Relaxed structures: KHF2

In KHF2, one K atom in 8 was replaced by Na or Rb. All runs used one cell of 32 atoms, in which the atoms and the lattice relaxed.

Na substituting for K in KHF2 (I4/mcm), 1 in 8, relaxed in r2SCAN (VASP):
{"group": "I422", "cell": {"a": 7.85, "c": 13.211}, "sites": [["F", "16k", 0.1031, 0.2383, 0.6143], ["F", "16k", 0.107, 0.2516, 0.1268], ["H", "16k", 0.2423, 0.2464, 0.3801], ["K", "2a", 0, 0, 0], ["K", "4c", 0, 0.5, 0], ["K", "4d", 0, 0.5, 0.25], ["K", "4e", 0, 0, 0.2522], ["Na", "2b", 0, 0, 0.5]]}

Na substituting for K in KHF2 (I4/mcm), 1 in 8, relaxed in PBE (Quantum ESPRESSO):
{"group": "I422", "cell": {"a": 8.038, "c": 13.618}, "sites": [["F", "16k", 0.1065, 0.2396, 0.6157], ["F", "16k", 0.1079, 0.2519, 0.1271], ["H", "16k", 0.2432, 0.2484, 0.3791], ["K", "2a", 0, 0, 0], ["K", "4c", 0, 0.5, 0], ["K", "4d", 0, 0.5, 0.25], ["K", "4e", 0, 0, 0.254], ["Na", "2b", 0, 0, 0.5]]}

Rb substituting for K in KHF2 (I4/mcm), 1 in 8, relaxed in r2SCAN (VASP):
{"group": "I422", "cell": {"a": 7.97, "c": 13.548}, "sites": [["F", "16k", 0.1058, 0.2497, 0.1236], ["F", "16k", 0.108, 0.2548, 0.6302], ["H", "16k", 0.2471, 0.2485, 0.8729], ["K", "2a", 0, 0, 0], ["K", "4c", 0, 0.5, 0], ["K", "4d", 0, 0.5, 0.25], ["K", "4e", 0, 0, 0.2481], ["Rb", "2b", 0, 0, 0.5]]}

Rb substituting for K in KHF2 (I4/mcm), 1 in 8, relaxed in PBE (Quantum ESPRESSO):
{"group": "I422", "cell": {"a": 8.161, "c": 13.932}, "sites": [["F", "16k", 0.1087, 0.2491, 0.1238], ["F", "16k", 0.1094, 0.2549, 0.6294], ["H", "16k", 0.2468, 0.2492, 0.8732], ["K", "2a", 0, 0, 0], ["K", "4c", 0, 0.5, 0], ["K", "4d", 0, 0.5, 0.25], ["K", "4e", 0, 0, 0.2483], ["Rb", "2b", 0, 0, 0.5]]}
